Relaxed structures: Ti6CO2

One point defect at a time was put into Ti6CO2: C vacancy; Ti vacancy (site 1 of 2); C interstitial. The perfect cell has 36 atoms. Its lattice was held, and the atoms relaxed.

Ti6CO2 (Pnnm), relaxed in PBEsol:
{"group": "Pnnm", "cell": {"a": 4.739, "b": 5.174, "c": 8.897}, "sites": [["C", "2a", 0, 0, 0], ["O", "4f", 0, 0.5, 0.1653], ["Ti", "4g", 0.249, 0.331, 0], ["Ti", "8h", 0.248, 0.3315, 0.3332]]}

A neutral C vacancy in Ti6CO2 (Pnnm), 36-atom cell, relaxed in r2SCAN:
{"group": "C2/m", "cell": {"a": 9.54, "b": 17.946, "c": 7.062, "beta": 132.49}, "sites": [["C", "2b", 0, 0.5, 0], ["C", "4h", 0, 0.2521, 0.5], ["O", "8j", 0.2496, 0.1683, 0.9996], ["O", "8j", 0.2498, 0.0811, 0.5], ["Ti", "4i", 0.1981, 0.5, 0.6622], ["Ti", "4i", 0.2082, 0, 0.6676], ["Ti", "8j", 0.038, 0.2502, 0.8281], ["Ti", "8j", 0.0416, 0.0849, 0.8313], ["Ti", "8j", 0.0423, 0.4167, 0.8324], ["Ti", "8j", 0.2082, 0.1667, 0.6642], ["Ti", "8j", 0.2139, 0.3347, 0.672]]}

A neutral C vacancy in Ti6CO2 (Pnnm), 36-atom cell, relaxed in PBEsol:
{"group": "C2/m", "cell": {"a": 9.478, "b": 17.795, "c": 7.017, "beta": 132.48}, "sites": [["C", "2b", 0, 0.5, 0], ["C", "4h", 0, 0.2519, 0.5], ["O", "8j", 0.2495, 0.1672, 0.9992], ["O", "8j", 0.25, 0.0822, 0.5003], ["Ti", "4i", 0.1988, 0.5, 0.6613], ["Ti", "4i", 0.2091, 0, 0.666], ["Ti", "8j", 0.0406, 0.2501, 0.8292], ["Ti", "8j", 0.0408, 0.0844, 0.8328], ["Ti", "8j", 0.0418, 0.4168, 0.8319], ["Ti", "8j", 0.2076, 0.1666, 0.6644], ["Ti", "8j", 0.2134, 0.3346, 0.6722]]}

A neutral Ti vacancy (site 1 of 2) in Ti6CO2 (Pnnm), 36-atom cell, relaxed in r2SCAN:
35
Lattice="-4.7699 5.2072 0 -4.7699 -5.2072 0 4.7699 0 8.9732" pbc="T T T"
Ti -5.894 -1.786 0
C -4.719 -0.055 0
Ti -3.554 1.692 0
Ti -5.912 3.451 0
C -4.767 5.204 0
O -4.81 -2.572 1.548
Ti -3.57 -0.95 1.53
Ti -5.924 0.872 1.456
Ti -1.173 0.881 1.483
O -4.742 2.591 1.475
Ti -3.58 4.28 1.458
O -7.207 0.062 2.92
Ti -3.627 -3.442 3.004
Ti -5.97 -1.687 2.993
Ti -1.181 -1.721 2.995
O -2.384 0.006 3.016
Ti -3.587 1.722 2.991
C -2.405 -2.59 4.487
Ti -3.6 -0.868 4.502
Ti 1.17 -0.868 4.471
Ti -5.961 0.906 4.467
Ti -1.191 0.906 4.507
C -2.405 2.617 4.486
Ti -1.2 -1.687 5.98
O 2.386 0.006 5.957
Ti 1.182 1.722 5.982
Ti -3.627 1.766 5.969
Ti -1.181 3.486 5.978
O -2.437 0.062 6.053
O -0.04 -2.572 7.425
Ti 1.2 -0.95 7.443
Ti -1.173 -4.326 7.49
Ti -3.58 -0.927 7.516
Ti -1.154 0.872 7.517
O 0.028 2.591 7.499

A neutral Ti vacancy (site 1 of 2) in Ti6CO2 (Pnnm), 36-atom cell, relaxed in PBEsol:
35
Lattice="-4.7389 5.1744 0 -4.7389 -5.1744 0 4.7389 0 8.8973" pbc="T T T"
C -4.731 -5.161 0
Ti -5.85 -1.775 0
C -4.693 -0.053 0
Ti -3.551 1.69 0
Ti -5.864 3.435 0
Ti -5.893 0.872 1.443
Ti -3.555 4.263 1.442
O -4.777 -2.56 1.542
Ti -3.545 -0.951 1.504
Ti -1.165 0.88 1.471
O -4.716 2.582 1.482
O -7.153 0.049 2.9
Ti -3.594 -3.432 2.97
Ti -5.939 -1.674 2.975
Ti -1.175 -1.708 2.971
O -2.367 0.005 2.968
Ti -3.562 1.707 2.967
C -2.39 -2.577 4.446
Ti 1.182 -0.857 4.438
Ti -5.939 0.89 4.427
Ti -3.557 -0.857 4.459
Ti -1.2 0.89 4.47
C -2.39 2.598 4.451
Ti -1.2 -1.674 5.922
O 2.372 0.005 5.929
Ti -3.594 1.742 5.927
Ti 1.177 1.707 5.93
Ti -1.175 3.467 5.926
O -2.415 0.049 5.998
Ti -1.165 -4.294 7.427
O -0.038 -2.56 7.356
Ti 1.194 -0.951 7.393
O 0.023 2.582 7.415
Ti -3.555 -0.912 7.455
Ti -1.154 0.872 7.454
